Relaxed structures: FeNbF6

Biaxial strain was applied to FeNbF6 in the (001) plane. Positive strain is tensile. The atoms and the rest of the lattice relaxed, so that the only stress is the imposed one.

FeNbF6 (Fm-3m), spin-polarized, relaxed in PBEsol (our DFT code):
{"group": "Fm-3m", "cell": {"a": 7.988}, "sites": [["F", "24e", 0, 0, 0.2539], ["Fe", "4a", 0, 0, 0], ["Nb", "4b", 0, 0, 0.5]]}

FeNbF6 (Fm-3m), spin-polarized, relaxed in LDA (SIESTA):
{"group": "Fm-3m", "cell": {"a": 7.885}, "sites": [["F", "24e", 0, 0, 0.2522], ["Fe", "4a", 0, 0, 0], ["Nb", "4b", 0, 0, 0.5]]}

FeNbF6 (Fm-3m), -1% biaxial strain in the (001) plane, spin-polarized, relaxed in PBEsol (our DFT code):
{"group": "I4/mmm", "cell": {"a": 5.592, "c": 8.02}, "sites": [["F", "4e", 0, 0, 0.2548], ["F", "8h", 0.2476, 0.2476, 0.5], ["Fe", "2a", 0, 0, 0], ["Nb", "2b", 0, 0, 0.5]]}

FeNbF6 (Fm-3m), -1% biaxial strain in the (001) plane, spin-polarized, relaxed in r2SCAN (our DFT code) (doubtful: the cells may be in different spin or electronic states, so their differences needn't come from the stated change):
{"group": "I4/mmm", "cell": {"a": 5.596, "c": 8.041}, "sites": [["F", "4e", 0, 0, 0.2563], ["F", "8h", 0.2482, 0.2482, 0], ["Fe", "2a", 0, 0, 0], ["Nb", "2b", 0, 0, 0.5]]}

FeNbF6 (Fm-3m), -1% biaxial strain in the (001) plane, spin-polarized, relaxed in LDA (SIESTA):
{"group": "I4/mmm", "cell": {"a": 5.52, "c": 7.91}, "sites": [["F", "4e", 0, 0, 0.2529], ["F", "8h", 0.249, 0.249, 0.5], ["Fe", "2a", 0, 0, 0], ["Nb", "2b", 0, 0, 0.5]]}

FeNbF6 (Fm-3m), -0.5% biaxial strain in the (001) plane, spin-polarized, relaxed in PBEsol (our DFT code):
{"group": "I4/mmm", "cell": {"a": 5.62, "c": 8.004}, "sites": [["F", "4e", 0, 0, 0.2544], ["F", "8h", 0.2469, 0.2469, 0.5], ["Fe", "2a", 0, 0, 0], ["Nb", "2b", 0, 0, 0.5]]}

FeNbF6 (Fm-3m), -0.5% biaxial strain in the (001) plane, spin-polarized, relaxed in r2SCAN (our DFT code) (doubtful: the cells may be in different spin or electronic states, so their differences needn't come from the stated change):
{"group": "I4/mmm", "cell": {"a": 5.625, "c": 8.03}, "sites": [["F", "4e", 0, 0, 0.2562], ["F", "8h", 0.2485, 0.2485, 0], ["Fe", "2a", 0, 0, 0], ["Nb", "2b", 0, 0, 0.5]]}

FeNbF6 (Fm-3m), -0.5% biaxial strain in the (001) plane, spin-polarized, relaxed in LDA (SIESTA):
{"group": "I4/mmm", "cell": {"a": 5.547, "c": 7.898}, "sites": [["F", "4e", 0, 0, 0.2525], ["F", "8h", 0.2484, 0.2484, 0.5], ["Fe", "2a", 0, 0, 0], ["Nb", "2b", 0, 0, 0.5]]}

FeNbF6 (Fm-3m), +0.5% biaxial strain in the (001) plane, spin-polarized, relaxed in PBEsol (our DFT code):
{"group": "I4/mmm", "cell": {"a": 5.676, "c": 7.972}, "sites": [["F", "4e", 0, 0, 0.2534], ["F", "8h", 0.2453, 0.2453, 0.5], ["Fe", "2a", 0, 0, 0], ["Nb", "2b", 0, 0, 0.5]]}

FeNbF6 (Fm-3m), +0.5% biaxial strain in the (001) plane, spin-polarized, relaxed in r2SCAN (our DFT code) (doubtful: the cells may be in different spin or electronic states, so their differences needn't come from the stated change):
{"group": "I4/mmm", "cell": {"a": 5.681, "c": 7.983}, "sites": [["F", "4e", 0, 0, 0.2491], ["F", "8h", 0.2445, 0.2445, 0.5], ["Fe", "2a", 0, 0, 0], ["Nb", "2b", 0, 0, 0.5]]}

FeNbF6 (Fm-3m), +0.5% biaxial strain in the (001) plane, spin-polarized, relaxed in LDA (SIESTA):
{"group": "I4/mmm", "cell": {"a": 5.603, "c": 7.872}, "sites": [["F", "4e", 0, 0, 0.2519], ["F", "8h", 0.2471, 0.2471, 0.5], ["Fe", "2a", 0, 0, 0], ["Nb", "2b", 0, 0, 0.5]]}

FeNbF6 (Fm-3m), +1% biaxial strain in the (001) plane, spin-polarized, relaxed in PBEsol (our DFT code):
{"group": "I4/mmm", "cell": {"a": 5.704, "c": 7.957}, "sites": [["F", "4e", 0, 0, 0.253], ["F", "8h", 0.2444, 0.2444, 0.5], ["Fe", "2a", 0, 0, 0], ["Nb", "2b", 0, 0, 0.5]]}

FeNbF6 (Fm-3m), +1% biaxial strain in the (001) plane, spin-polarized, relaxed in r2SCAN (our DFT code) (doubtful: the cells may be in different spin or electronic states, so their differences needn't come from the stated change):
{"group": "I4/mmm", "cell": {"a": 5.709, "c": 7.973}, "sites": [["F", "4e", 0, 0, 0.2488], ["F", "8h", 0.2436, 0.2436, 0.5], ["Fe", "2a", 0, 0, 0], ["Nb", "2b", 0, 0, 0.5]]}

FeNbF6 (Fm-3m), +1% biaxial strain in the (001) plane, spin-polarized, relaxed in LDA (SIESTA):
{"group": "I4/mmm", "cell": {"a": 5.631, "c": 7.86}, "sites": [["F", "4e", 0, 0, 0.2515], ["F", "8h", 0.2464, 0.2464, 0.5], ["Fe", "2a", 0, 0, 0], ["Nb", "2b", 0, 0, 0.5]]}

FeNbF6 (Fm-3m), +1% biaxial strain in the (001) plane, other dimensions held, spin-polarized, relaxed in PBEsol (our DFT code):
{"group": "I4/mmm", "cell": {"a": 5.704, "c": 7.987}, "sites": [["F", "4e", 0, 0, 0.2535], ["F", "8h", 0.2445, 0.2445, 0.5], ["Fe", "2a", 0, 0, 0], ["Nb", "2b", 0, 0, 0.5]]}

FeNbF6 (Fm-3m), +1% biaxial strain in the (001) plane, other dimensions held, spin-polarized, relaxed in r2SCAN (our DFT code) (doubtful: the cells may be in different spin or electronic states, so their differences needn't come from the stated change):
{"group": "I4/mmm", "cell": {"a": 5.709, "c": 7.994}, "sites": [["F", "4e", 0, 0, 0.2491], ["F", "8h", 0.2437, 0.2437, 0.5], ["Fe", "2a", 0, 0, 0], ["Nb", "2b", 0, 0, 0.5]]}

FeNbF6 (Fm-3m), +1% biaxial strain in the (001) plane, other dimensions held, spin-polarized, relaxed in LDA (SIESTA):
{"group": "I4/mmm", "cell": {"a": 5.631, "c": 7.885}, "sites": [["F", "4e", 0, 0, 0.2519], ["F", "8h", 0.2464, 0.2464, 0.5], ["Fe", "2a", 0, 0, 0], ["Nb", "2b", 0, 0, 0.5]]}
